Au2ZnGeSe4 (Pmn21)

Au2ZnGeSe4 was derived from Cu2ZnSiSe4 (Pmn21) by replacing Si by Ge, then replacing Cu by Au.

How was it computed?
The geometry is from HSE06 (VASP, 520 eV cutoff) under symmetry constraints. Values from r2SCAN (VASP) follow a separate relaxation.

Computing times, on virtual CPUs of a shared Intel Xeon server
Method | k-points | One run
HSE06 (VASP) | 2×2×2 | 8.6 min on 16 CPUs
r2SCAN (VASP) | 3×3×3 | 4.2 min on 6 CPUs
mBJ (VASP) | 3×3×3 | 8.6 min on 1 CPU
TASK (VASP) | 3×3×3 | 7.5 min on 2 CPUs
SCAN0 (VASP) | 2×2×2 | 3.9 min on 16 CPUs
G0W0@r2SCAN (VASP) | 2×2×3 | 50 min on 16 CPUs
evGW0@r2SCAN (VASP) | 1×1×2 | 12 min on 16 CPUs
One run is the wall time to compute the 16-atom cell from scratch, at fixed geometry with those k-points, plus any analysis of its bands, orbitals and charges, which differs between methods. Semilocal runs correct the energies, forces and stresses of HSE06 (VASP) for a coarse k-mesh, and a single run's time leaves them out.

The HSE06 k-mesh is coarse, which can put its gap about 0.1 eV off.

Where are the atoms?
The crystal is orthorhombic (Pmn21). Its primitive cell in fractional coordinates:
a, b, c = 7.894, 7.739, 6.77 Å; α, β, γ = 90°, 90°, 90°
Ge 0 0.3276 0.0101
Ge 0.5 0.6724 0.5101
Au 0.2007 0.7358 0.9407
Au 0.2993 0.2642 0.4407
Au 0.7993 0.7358 0.9407
Au 0.7007 0.2642 0.4407
Zn 0 0.6504 0.6053
Zn 0.5 0.3496 0.1053
Se 0 0.5973 0.179
Se 0.5 0.4027 0.679
Se 0 0.3388 0.6597
Se 0.5 0.6612 0.1597
Se 0.2414 0.1589 0.1044
Se 0.2586 0.8411 0.6044
Se 0.7586 0.1589 0.1044
Se 0.7414 0.8411 0.6044

What is known of its stability?
At 0 K, the machine-learned potential PET-OMAD-S finds no imaginary vibration in a supercell of 32 atoms.

What does the calculation predict?
Band gap (eV): HSE06 gives 1.32, r2SCAN gives 0.75
Formation energy (eV/atom): HSE06 gives −0.297, r2SCAN gives −0.267
Volume per atom (Å³): HSE06 gives 25.85, r2SCAN gives 25.05

In HSE06 the gap is nearly direct. The self-consistent evGW0@r2SCAN in the program VASP gives a band gap of 1.34 eV. SCAN0 typically makes a semiconductor's gap 0.7 eV too wide. The hybrid SCAN0 in the program VASP disagrees on the band gap, giving 2.08 eV. PBEsol in the program VASP disagrees on the band gap, giving 0.28 eV.